Tetragonal NiW8 from first principles

NiW8 was built from TiW8 (I4/mmm) by replacing Ti by Ni.

How was it computed?
Structure relaxed by r2SCAN in the program VASP. Also run on that structure: LDA (VASP). Relaxed separately: PBEsol (GPAW) and the machine-learned potential MACE-MPA-0.

Computing times, on virtual CPUs of a shared Intel Xeon server
Method | k-points | One run
r2SCAN (VASP) | 10×10×10 | not given
PBEsol (GPAW) | 10×10×10 | 4 min on 8 CPUs
LDA (VASP) | 10×10×10 | not given
MACE-MPA-0 | n/a | under 1 s on 1 CPU
One run is the wall time to compute the 9-atom cell from scratch, at fixed geometry with those k-points, plus any analysis of its bands, orbitals and charges, which differs between methods.

The properties listed below are for a state with no moment on Ni. The density of states is a broadened average over interpolated bands, and can be 20% or more from the value at the Fermi level itself.

Where are the atoms?
The crystal is tetragonal (I4/mmm). Its primitive cell in extended XYZ format, in Å:
9
Lattice="0 0 -3.1862 4.6756 -4.6756 -1.5931 -4.6756 -4.6756 1.5931" pbc="T T T"
Ni 0 0 0
W -1.527 -1.527 -1.593
W -3.148 -3.148 0
W 1.527 -1.527 -1.593
W 3.148 -3.148 -3.186
W -1.593 -4.676 -1.593
W 1.593 -4.676 -1.593
W 0 -6.268 0
W 0 -3.083 0

What does the calculation predict?
Method | Formation energy (eV/atom) | Volume per atom (Å³) | Bulk modulus (GPa) | Density of states at E_F (states/eV per atom)
r2SCAN | 0.157 | 15.48 | n/a | 0.68
PBEsol | 0.136 | 15.22 | n/a | 0.79
MACE-MPA-0 | 0.121 | 15.57 | 309 | n/a
LDA | n/a | n/a | n/a | 0.82

It has no band gap in r2SCAN, and the states at the Fermi level are mainly W d and Ni d. The tight-binding model GFN1-xTB has no result, as it failed a test of convergence.

What is known of its stability?
At 0 K, MACE-MPA-0 finds it unstable, with imaginary vibration in a supercell of 18 atoms (down to 84i cm⁻¹). In r2SCAN it is unstable against its elements.